Relaxed structures: AgAlSe2

Biaxial strain was applied to AgAlSe2 in the (110) plane. Positive strain is tensile. The atoms and the rest of the lattice relaxed, so that the only stress is the imposed one.

AgAlSe2 (I-42d), -3% biaxial strain in the (110) plane, relaxed in PBE (VASP):
{"group": "Fdd2", "cell": {"a": 8.27, "b": 8.779, "c": 10.791}, "sites": [["Ag", "8a", 0, 0, 0.2441], ["Al", "8a", 0, 0, 0.7488], ["Se", "16b", 0.0156, 0.2687, 0.1285]]}

AgAlSe2 (I-42d), -1.5% biaxial strain in the (110) plane, relaxed in PBE (VASP):
{"group": "Fdd2", "cell": {"a": 8.398, "b": 8.648, "c": 10.958}, "sites": [["Ag", "8a", 0, 0, 0.2473], ["Al", "8a", 0, 0, 0.7495], ["Se", "16b", 0.0167, 0.2681, 0.1266]]}

AgAlSe2 (I-42d), +1.5% biaxial strain in the (110) plane, relaxed in PBE (VASP):
{"group": "Fdd2", "cell": {"a": 8.413, "b": 8.654, "c": 11.292}, "sites": [["Ag", "8a", 0, 0, 0.9977], ["Al", "8a", 0, 0, 0.4995], ["Se", "16b", 0.0172, 0.2687, 0.8764]]}

AgAlSe2 (I-42d), +3% biaxial strain in the (110) plane, relaxed in PBE (VASP):
{"group": "Fdd2", "cell": {"a": 8.31, "b": 8.781, "c": 11.459}, "sites": [["Ag", "8a", 0, 0, 0.004], ["Al", "8a", 0, 0, 0.501], ["Se", "16b", 0.0168, 0.2303, 0.6225]]}

AgAlSe2 (I-42d), +3% biaxial strain in the (110) plane, other dimensions held, relaxed in PBE (VASP):
{"group": "Fdd2", "cell": {"a": 8.526, "b": 8.781, "c": 11.459}, "sites": [["Ag", "8a", 0, 0, 0.0011], ["Al", "8a", 0, 0, 0.501], ["Se", "16b", 0.0185, 0.2303, 0.6239]]}
